Computed properties of Ba2SrAg (P4/mmm)

Ba2SrAg was derived from Ba2SrZn (P4/mmm) by replacing Zn by Ag.

r2SCAN: meta-GGA DFT (our DFT code), gave the structure
PBEsol: plane-wave DFT (our DFT code), relaxed for itself

Computing times, on virtual CPUs of a shared AMD EPYC server
Method | k-points | One run
r2SCAN (our DFT code) | 9×9×4 | 35 s on 1 CPU
PBEsol (our DFT code) | 9×9×4 | 20 s on 1 CPU
r2SCAN+D3(BJ) (GPAW) | 9×9×4 | not given
rMS-RPBEl (VASP) | 9×9×4 | not given
HSE06 (our DFT code) | 7×7×3 | 52 s on 2 CPUs
HSE12s (our DFT code) | 7×7×3 | 55 s on 2 CPUs
One run is the wall time to compute the 4-atom cell from scratch, at fixed geometry with those k-points, plus any analysis of its bands, orbitals and charges, which differs between methods.

The plasma energy is the unscreened one, from the bands' slopes on the Fermi surface, which was sampled on a fine grid of its own, and not on the k-mesh. It is not the plasmon's energy, which is shifted by transitions between bands. Among metals that have been measured, Drude fits to optical data mostly come within 10% of such values for simple and noble metals. They are up to about 40% lower for transition metals and their compounds, and lower still for strongly correlated ones. The mean over directions is a root mean square. The resistivity is only the part that phonons cause in a perfect, ordered crystal, by the Boltzmann equation with harmonic phonons and no thermal expansion. In tests, half of 74 compounds measured 1.1 to 2 times r2SCAN's value, or 1.2 to 2.1 times PBEsol's, in part from their defects. A quarter measured more, carbides often several times as much, and a few about a third less than was computed. The mean over directions is the inverse of the mean conductivity, and is near a polycrystal's value.

data_Ba2SrAg
_symmetry_space_group_name_H-M 'P4/mmm'
_symmetry_Int_Tables_number 123
_cell_length_a 4.163
_cell_length_b 4.163
_cell_length_c 10.877
_cell_angle_alpha 90
_cell_angle_beta 90
_cell_angle_gamma 90
loop_
_atom_site_label
_atom_site_fract_x
_atom_site_fract_y
_atom_site_fract_z
Ag1 0.5 0.5 0.5
Sr1 0.5 0.5 0
Ba1 0 0 0.3216

Property | Method and value
Formation energy (eV/atom) | r2SCAN gives −0.126, PBEsol gives −0.112
Volume per atom (Å³) | r2SCAN gives 47.12, PBEsol gives 43.28
Resistivity from phonons at 300 K (mean over directions), in μΩ cm | r2SCAN gives 40.6, PBEsol gives 44.8
Drude plasma energy (mean over directions), in eV | r2SCAN gives 2.77, PBEsol gives 2.67

It has no band gap in r2SCAN. It has none in HSE06 or HSE12s either.

At 0 K, r2SCAN finds no imaginary vibration in a supercell of 72 atoms.